Computed properties of RuW2N3 (P-6m2)

This crystal was derived from TaW2N3 (P-6m2; itself made from WN by substitution) by replacing Ta by Ru.

GPAW relaxed the cell in PBEsol, with GPAW's PBE PAW data sets, plane waves to 850 eV, Gaussian smearing of 0.1 eV. A copy was also relaxed with the machine-learned potential MACE-MPA-0.

Computing times, on virtual CPUs of a shared server
Method | k-points | One run
PBEsol (GPAW) | 16×16×5 | 2.6 min on 2 CPUs
MACE-MPA-0 | n/a | under 1 s on 1 CPU
One run is the wall time to compute the 6-atom cell from scratch, at fixed geometry with those k-points, plus any analysis of its bands, orbitals and charges, which differs between methods.

A machine-learned potential finds that this structure, once disturbed, distorts and gains at least 237 meV per atom. The density of states is a broadened average over interpolated bands, and can be 20% or more from the value at the Fermi level itself.

{"space_group": "P-6m2 (No. 187)", "abc_angstrom": [2.847, 2.847, 8.64], "angles": [90, 90, 120], "sites": [["N", "2i", 0.6667, 0.3333, 0.1905], ["N", "1f", 0.6667, 0.3333, 0.5], ["Ru", "1a", 0, 0, 0], ["W", "2g", 0, 0, 0.3351]]}

Property | PBEsol | MACE-MPA-0
Formation energy (eV/atom) | −0.089 | −0.034
Volume per atom (Å³) | 10.11 | 10.00
Density of states at E_F (states/eV per atom) | 0.54 | n/a

It has no band gap in PBEsol, and the states at the Fermi level are mainly Ru d and W d.

At 0 K, MACE-MPA-0 finds it unstable, with imaginary vibration at the zone centre (down to 125i cm⁻¹).